Relaxed structures: Cs2Ag2TiS4

In Cs2Ag2TiS4, one Ti atom in 4 was replaced by Zr, Nb or Sb. All runs used one cell of 36 atoms, in which the atoms and the lattice relaxed.

Cs2Ag2TiS4 (P42/mcm), relaxed in r2SCAN:
{"group": "P4_2/mcm", "cell": {"a": 6.058, "c": 13.8}, "sites": [["Ag", "4e", 0, 0.5, 0.25], ["Cs", "4i", 0.2689, 0.2689, 0], ["S", "8o", 0.2144, 0.2144, 0.3495], ["Ti", "2b", 0, 0, 0.25]]}

Cs2Ag2TiS4 (P42/mcm), relaxed in HSE06:
{"group": "P4_2/mcm", "cell": {"a": 6.1, "c": 13.896}, "sites": [["Ag", "4e", 0, 0.5, 0.25], ["Cs", "4i", 0.2656, 0.2656, 0], ["S", "8o", 0.2113, 0.2113, 0.3486], ["Ti", "2b", 0, 0, 0.25]]}

Zr substituting for Ti in Cs2Ag2TiS4 (P42/mcm), 1 in 4, relaxed in r2SCAN:
{"group": "I-4m2", "cell": {"a": 8.605, "c": 27.694}, "sites": [["Ag", "8g", 0.2477, 0.2477, 0.5], ["Ag", "8h", 0.2499, 0.2501, 0.25], ["Cs", "8i", 0, 0.2682, 0.6255], ["Cs", "8i", 0, 0.2691, 0.126], ["S", "8i", 0, 0.2128, 0.45], ["S", "8i", 0, 0.2137, 0.7993], ["S", "8i", 0, 0.2144, 0.2995], ["S", "8i", 0, 0.2286, 0.9489], ["Ti", "2b", 0, 0, 0.5], ["Ti", "4e", 0, 0, 0.2502], ["Zr", "2a", 0, 0, 0]]}

Zr substituting for Ti in Cs2Ag2TiS4 (P42/mcm), 1 in 4, relaxed in PBEsol:
{"group": "I-4m2", "cell": {"a": 8.43, "c": 27.266}, "sites": [["Ag", "8g", 0.2474, 0.2474, 0.5], ["Ag", "8h", 0.2499, 0.2501, 0.25], ["Cs", "8i", 0, 0.2668, 0.6256], ["Cs", "8i", 0, 0.2677, 0.1259], ["S", "8i", 0, 0.2162, 0.4493], ["S", "8i", 0, 0.2173, 0.8], ["S", "8i", 0, 0.2179, 0.3001], ["S", "8i", 0, 0.2328, 0.9486], ["Ti", "2b", 0, 0, 0.5], ["Ti", "4e", 0, 0, 0.2501], ["Zr", "2a", 0, 0, 0]]}

Zr substituting for Ti in Cs2Ag2TiS4 (P42/mcm), 1 in 4, relaxed in HSE06:
{"group": "I-4m2", "cell": {"a": 8.662, "c": 27.893}, "sites": [["Ag", "8g", 0.2479, 0.2479, 0.5], ["Ag", "8h", 0.2499, 0.2501, 0.25], ["Cs", "8i", 0, 0.2651, 0.6252], ["Cs", "8i", 0, 0.2655, 0.1263], ["S", "8i", 0, 0.2099, 0.4506], ["S", "8i", 0, 0.2106, 0.7988], ["S", "8i", 0, 0.2114, 0.2991], ["S", "8i", 0, 0.2257, 0.9493], ["Ti", "2b", 0, 0, 0.5], ["Ti", "4e", 0, 0, 0.2503], ["Zr", "2a", 0, 0, 0]]}

Nb substituting for Ti in Cs2Ag2TiS4 (P42/mcm), 1 in 4, spin-polarized, relaxed in r2SCAN:
{"group": "I-4m2", "cell": {"a": 8.589, "c": 27.623}, "sites": [["Ag", "8g", 0.2482, 0.2482, 0.5], ["Ag", "8h", 0.2499, 0.2501, 0.75], ["Cs", "8i", 0, 0.268, 0.1256], ["Cs", "8i", 0, 0.2688, 0.6257], ["Nb", "2a", 0, 0, 0], ["S", "8i", 0, 0.2133, 0.4499], ["S", "8i", 0, 0.214, 0.7997], ["S", "8i", 0, 0.2145, 0.2997], ["S", "8i", 0, 0.2248, 0.9503], ["Ti", "2b", 0, 0, 0.5], ["Ti", "4e", 0, 0, 0.2501]]}

Nb substituting for Ti in Cs2Ag2TiS4 (P42/mcm), 1 in 4, spin-polarized, relaxed in PBEsol:
{"group": "I-4m2", "cell": {"a": 8.381, "c": 27.335}, "sites": [["Ag", "8g", 0.2492, 0.2492, 0.5], ["Ag", "8h", 0.2489, 0.2511, 0.75], ["Cs", "8i", 0, 0.2656, 0.6264], ["Cs", "8i", 0, 0.2684, 0.127], ["Nb", "2a", 0, 0, 0], ["S", "8i", 0, 0.2181, 0.8007], ["S", "8i", 0, 0.2181, 0.4494], ["S", "8i", 0, 0.2184, 0.3001], ["S", "8i", 0, 0.2234, 0.9488], ["Ti", "2b", 0, 0, 0.5], ["Ti", "4e", 0, 0, 0.2499]]}

Nb substituting for Ti in Cs2Ag2TiS4 (P42/mcm), 1 in 4, spin-polarized, relaxed in HSE06:
{"group": "I-4m2", "cell": {"a": 8.651, "c": 27.814}, "sites": [["Ag", "8g", 0.2479, 0.2479, 0.5], ["Ag", "8h", 0.2498, 0.2502, 0.25], ["Cs", "8i", 0, 0.2641, 0.1254], ["Cs", "8i", 0, 0.2655, 0.6254], ["Nb", "2a", 0, 0, 0], ["S", "8i", 0, 0.21, 0.4504], ["S", "8i", 0, 0.2109, 0.799], ["S", "8i", 0, 0.2113, 0.2992], ["S", "8i", 0, 0.2228, 0.9509], ["Ti", "2b", 0, 0, 0.5], ["Ti", "4e", 0, 0, 0.2502]]}

Sb substituting for Ti in Cs2Ag2TiS4 (P42/mcm), 1 in 4, spin-polarized, relaxed in r2SCAN:
{"group": "I-4m2", "cell": {"a": 8.655, "c": 27.604}, "sites": [["Ag", "8g", 0.2418, 0.2418, 0.5], ["Ag", "8h", 0.2498, 0.2502, 0.25], ["Cs", "8i", 0, 0.2667, 0.6266], ["Cs", "8i", 0, 0.2673, 0.1251], ["S", "8i", 0, 0.2107, 0.4491], ["S", "8i", 0, 0.2133, 0.7993], ["S", "8i", 0, 0.2138, 0.2992], ["S", "8i", 0, 0.2361, 0.948], ["Sb", "2a", 0, 0, 0], ["Ti", "2b", 0, 0, 0.5], ["Ti", "4e", 0, 0, 0.25]]}

Sb substituting for Ti in Cs2Ag2TiS4 (P42/mcm), 1 in 4, spin-polarized, relaxed in PBEsol:
{"group": "I-4m2", "cell": {"a": 8.47, "c": 27.209}, "sites": [["Ag", "8g", 0.243, 0.243, 0.5], ["Ag", "8h", 0.2499, 0.2501, 0.25], ["Cs", "8i", 0, 0.2647, 0.6266], ["Cs", "8i", 0, 0.2662, 0.1252], ["S", "8i", 0, 0.2146, 0.4486], ["S", "8i", 0, 0.217, 0.8], ["S", "8i", 0, 0.2175, 0.2998], ["S", "8i", 0, 0.241, 0.947], ["Sb", "2a", 0, 0, 0], ["Ti", "2b", 0, 0, 0.5], ["Ti", "4e", 0, 0, 0.2499]]}

Sb substituting for Ti in Cs2Ag2TiS4 (P42/mcm), 1 in 4, spin-polarized, relaxed in HSE06:
{"group": "I-4m2", "cell": {"a": 8.719, "c": 27.825}, "sites": [["Ag", "8g", 0.242, 0.242, 0.5], ["Ag", "8h", 0.2497, 0.2503, 0.25], ["Cs", "8i", 0, 0.2635, 0.1254], ["Cs", "8i", 0, 0.2635, 0.6263], ["S", "8i", 0, 0.2076, 0.4497], ["S", "8i", 0, 0.2101, 0.7987], ["S", "8i", 0, 0.2107, 0.2987], ["S", "8i", 0, 0.2329, 0.9486], ["Sb", "2a", 0, 0, 0], ["Ti", "2b", 0, 0, 0.5], ["Ti", "4e", 0, 0, 0.25]]}
